Computed properties of Ti4InN2S (P-6m2)

The starting structure is a calculated one from the Open Quantum Materials Database.

Method
Structure relaxed by r2SCAN in our DFT code. Relaxed separately: PBEsol (our DFT code).

Computing times, on virtual CPUs of a shared AMD EPYC server
Method | k-points | One run
r2SCAN (our DFT code) | 14×14×3 | 51 s on 1 CPU
PBEsol (our DFT code) | 14×14×3 | 29 s on 1 CPU
MS0 (VASP) | 14×14×3 | not given
r2SCAN+rVV10 (our DFT code) | 14×14×3 | 32 s on 1 CPU
HSE06 (our DFT code) | 11×11×3 | 55 s on 4 CPUs
RPA@r2SCAN (VASP) | n/a | not given
PBEsol+DMFT (w2dynamics) | 18×18×4 | not given
One run is the wall time to compute the 8-atom cell from scratch, at fixed geometry with those k-points, plus any analysis of its bands, orbitals and charges, which differs between methods. The RPA's time for a cell covers about twenty starts of its program, on the primitive cell and several k-meshes, which count as one run. DMFT's k-points and times are for primitive cells, which can have fewer atoms, and one run covers its bands and all the iterations of its loop.

The formation energy's elemental references include the S8 molecule. The resistivity is only the part that phonons cause in a perfect, ordered crystal, by the Boltzmann equation with harmonic phonons and no thermal expansion. In tests, half of 74 compounds measured 1.1 to 2 times r2SCAN's value, or 1.2 to 2.1 times PBEsol's, in part from their defects. A quarter measured more, carbides often several times as much, and a few about a third less than was computed. The mean over directions is the inverse of the mean conductivity, and is near a polycrystal's value.

Structure
The crystal is hexagonal (P-6m2). Its primitive cell in POSCAR format:
Ti4InN2S
1.0
3.133 0 0
-1.5665 2.7132 0
0 0 12.4738
N S Ti In
2 1 4 1
Direct
0.6667 0.3333 0.2741
0.6667 0.3333 0.7259
0.3333 0.6667 0.5
0 0 0.3648
0 0 0.6352
0.3333 0.6667 0.1914
0.3333 0.6667 0.8086
0 0 0

Properties
Method | Formation energy (eV/atom) | Volume per atom (Å³) | Resistivity from phonons at 300 K (mean over directions), in μΩ cm | Bulk modulus (GPa)
r2SCAN | −1.498 | 13.25 | 33.3 | n/a
PBEsol | −1.502 | 12.91 | 26.7 | 170

It has no band gap in r2SCAN, and the states at the Fermi level are mainly Ti d. It has none in HSE06 either. Dynamical mean-field theory (PBEsol+DMFT in w2dynamics; U = 4.6 eV and J = 0.57 eV on Ti d; a static U of 6 eV on N p and 3 eV on S p) describes the paramagnet at 600 K. Such results depend on U and J, and some true Mott insulators stay metals. The paramagnet is a Fermi liquid. It has a mass enhancement of 1.2 and no large unscreened d moment.

Stability
At 0 K, r2SCAN finds no imaginary vibration in a supercell of 400 atoms. The RPA's numerical error is about 5 meV per atom in a crystal with a clear gap and 15 in one without, or at times three times that, so it doesn't resolve smaller differences. In RPA@r2SCAN (VASP), at the r2SCAN geometry, this crystal's formation energy from the elements is −1.392 eV/atom.